Relaxed structures: In2GaAlAs4

Biaxial strain was applied to In2GaAlAs4 in the (100) plane. Positive strain is tensile. Indices refer to the conventional cell of the ordered crystal (Pmm2). On the tetragonal axes of the simpler crystal in which Al and Ga aren't told apart, (100) is of the type {100}. The atoms and the rest of the lattice relaxed, so that the only stress is the imposed one.

In2GaAlAs4 (Pmm2), +0.5% biaxial strain in the (100) plane, relaxed in PBE (VASP):
{"group": "Pmm2", "cell": {"a": 4.198, "b": 4.236, "c": 12.008}, "sites": [["Al", "1d", 0.5, 0.5, 0.2582], ["As", "1b", 0, 0.5, 0.3737], ["As", "1b", 0, 0.5, 0.8759], ["As", "1c", 0.5, 0, 0.1454], ["As", "1c", 0.5, 0, 0.6067], ["Ga", "1a", 0, 0, 0.4902], ["In", "1a", 0, 0, 0.009], ["In", "1d", 0.5, 0.5, 0.7408]]}

In2GaAlAs4 (Pmm2), +1% biaxial strain in the (100) plane, relaxed in PBE (VASP):
{"group": "Pmm2", "cell": {"a": 4.185, "b": 4.257, "c": 12.067}, "sites": [["Al", "1d", 0.5, 0.5, 0.2579], ["As", "1b", 0, 0.5, 0.374], ["As", "1b", 0, 0.5, 0.8762], ["As", "1c", 0.5, 0, 0.1456], ["As", "1c", 0.5, 0, 0.6071], ["Ga", "1a", 0, 0, 0.49], ["In", "1a", 0, 0, 0.0086], ["In", "1d", 0.5, 0.5, 0.7405]]}

In2GaAlAs4 (Pmm2), +1.5% biaxial strain in the (100) plane, relaxed in PBE (VASP):
{"group": "Pmm2", "cell": {"a": 4.174, "b": 4.278, "c": 12.127}, "sites": [["Al", "1d", 0.5, 0.5, 0.2576], ["As", "1b", 0, 0.5, 0.3742], ["As", "1b", 0, 0.5, 0.8765], ["As", "1c", 0.5, 0, 0.1458], ["As", "1c", 0.5, 0, 0.6074], ["Ga", "1a", 0, 0, 0.4899], ["In", "1a", 0, 0, 0.0083], ["In", "1d", 0.5, 0.5, 0.7403]]}

In2GaAlAs4 (Pmm2), +1.5% biaxial strain in the (100) plane, other dimensions held, relaxed in PBE (VASP):
{"group": "Pmm2", "cell": {"a": 4.212, "b": 4.278, "c": 12.127}, "sites": [["Al", "1d", 0.5, 0.5, 0.2578], ["As", "1b", 0, 0.5, 0.3738], ["As", "1b", 0, 0.5, 0.8762], ["As", "1c", 0.5, 0, 0.1454], ["As", "1c", 0.5, 0, 0.6072], ["Ga", "1a", 0, 0, 0.4901], ["In", "1a", 0, 0, 0.0087], ["In", "1d", 0.5, 0.5, 0.7407]]}
